CsAsTe2 (R3m)

CsAsTe2 was modelled from NaAsTe2 (R3m) by replacing Na by Cs.

Method
The geometry is from r2SCAN (VASP, 450 eV cutoff) under symmetry constraints. Single-point runs followed with the hybrid HSE06 (VASP). Values from PBEsol (Quantum ESPRESSO) follow a separate relaxation.

Computing times, on virtual CPUs of a shared Intel Xeon server
Method | k-points | One run
r2SCAN (VASP) | 7×7×7 | not given
PBEsol (Quantum ESPRESSO) | 7×7×7 | 2.5 min on 1 CPU
TPSS (VASP) | 7×7×7 | not given
DD-r2SCANH (VASP) | 4×4×4 | not given
HSE06 (VASP) | 4×4×4 | not given
One run is the wall time to compute the 4-atom cell from scratch, at fixed geometry with those k-points, plus any analysis of its bands, orbitals and charges, which differs between methods. One run of DD-r2SCANH (VASP) leaves out the run for its permittivity.

Spin-orbit coupling is left out of the properties listed below, though the crystal holds Te.

Structure
The crystal is trigonal (R3m). Its primitive cell in JSON:
{"lattice_angstrom": [[4.3257, 0.0, 0.0], [-2.1628, -3.7462, 0.0], [0.0, 2.4974, -8.8747]], "species": ["Cs", "As", "Te", "Te"], "fractional": [[0.0003, 0.0006, 0.0009], [0.167, 0.334, 0.501], [0.5589, 0.1178, 0.6766], [0.775, 0.55, 0.325]]}

Stability
At 0 K, r2SCAN finds no imaginary vibration at the zone centre.

Properties
Band gap (eV): r2SCAN gives 0.95, HSE06 gives 1.17, PBEsol gives 0.76
Formation energy (eV/atom): r2SCAN gives −0.455, PBEsol gives −0.398
Volume per atom (Å³): r2SCAN gives 35.95, PBEsol gives 34.35
Bulk modulus (GPa): PBEsol gives 31
Harmonic-mean electron mass (m_e): r2SCAN gives 0.136, PBEsol gives 0.114
Harmonic-mean hole mass (m_e): PBEsol gives 0.89

In r2SCAN the gap is indirect; the valence edge is mainly Te p; the conduction edge is mainly As p and Te s. AK13 in the program VASP disagrees on the harmonic-mean electron mass, giving 0.227 m_e.